Relaxed structures: SiC

In SiC, one Si atom in 16 was replaced by B, Ga or Sn. All runs used one cell of 32 atoms, in which the atoms and the lattice relaxed.

Ga substituting for Si in SiC (F-43m), 1 in 16, spin-polarized, relaxed in PBE (GPAW) (doubtful):
{"group": "I-43m", "cell": {"a": 8.82}, "sites": [["C", "8c", 0.1333, 0.1333, 0.1333], ["C", "24g", 0.1238, 0.1238, 0.6253], ["Ga", "2a", 0, 0, 0], ["Si", "6b", 0, 0, 0.5], ["Si", "24g", 0.001, 0.2508, 0.2508]]}

Sn substituting for Si in SiC (F-43m), 1 in 16, relaxed in PBE (GPAW):
{"group": "I-43m", "cell": {"a": 8.861}, "sites": [["C", "8c", 0.1378, 0.1378, 0.1378], ["C", "24g", 0.1231, 0.1231, 0.6255], ["Si", "6b", 0, 0, 0.5], ["Si", "24g", 0.0016, 0.253, 0.253], ["Sn", "2a", 0, 0, 0]]}
